Crystal record: IrCo5Ni4 (P3m1)

The starting structure is that of Co (P6_3/mmc), with 2/5 of the Co replaced by Ni and 1/10 of the Co replaced by Ir in one ordered arrangement.

Method
We optimised the atoms and lattice with plane-wave PBEsol in VASP, keeping the symmetry. We then ran r2SCAN (Quantum ESPRESSO) on the result. For comparison we relaxed it with the machine-learned potential PET-OMat-S.

Computing times, on virtual CPUs of a shared Intel Xeon server
Method | k-points | One run
PBEsol (VASP) | 15×15×2 | not given
r2SCAN (Quantum ESPRESSO) | 15×15×2 | 43 min on 16 CPUs
PET-OMat-S | n/a | under 1 s on 1 CPU
PBEsol+DMFT (w2dynamics) | 16×16×2 | not given
One run is the wall time to compute the 10-atom cell from scratch, at fixed geometry with those k-points, plus any analysis of its bands, orbitals and charges, which differs between methods. DMFT's k-points and times are for primitive cells, which can have fewer atoms, and one run covers its bands and all the iterations of its loop.

The density of states is a broadened average over interpolated bands, and can be 20% or more from the value at the Fermi level itself. The spins were started parallel, and another order may lie lower.

Structure
data_IrCo5Ni4
_symmetry_space_group_name_H-M 'P3m1'
_symmetry_Int_Tables_number 156
_cell_length_a 2.519
_cell_length_b 2.519
_cell_length_c 19.948
_cell_angle_alpha 90
_cell_angle_beta 90
_cell_angle_gamma 120
loop_
_atom_site_label
_atom_site_fract_x
_atom_site_fract_y
_atom_site_fract_z
Co1 0 0 0.0494
Co2 0.3333 0.6667 0.1486
Co3 0 0 0.2452
Co4 0 0 0.6574
Co5 0.3333 0.6667 0.9529
Ni1 0.3333 0.6667 0.343
Ni2 0 0 0.4429
Ni3 0.3333 0.6667 0.7547
Ni4 0 0 0.8549
Ir1 0.3333 0.6667 0.5511

Stability
At 0 K, PET-OMat-S finds no imaginary vibration at the zone centre. In PBEsol it is unstable against its elements.

Properties
Property | Method and value
Formation energy (eV/atom) | PBEsol gives 0.055, PET-OMat-S gives 0.042
Bulk modulus (GPa) | PET-OMat-S gives 194
Density of states within 0.4 eV of E_F (states/eV per atom) | PBEsol gives 1.20, r2SCAN gives 0.91

In Quantum ESPRESSO, PBEsol converged to another spin state.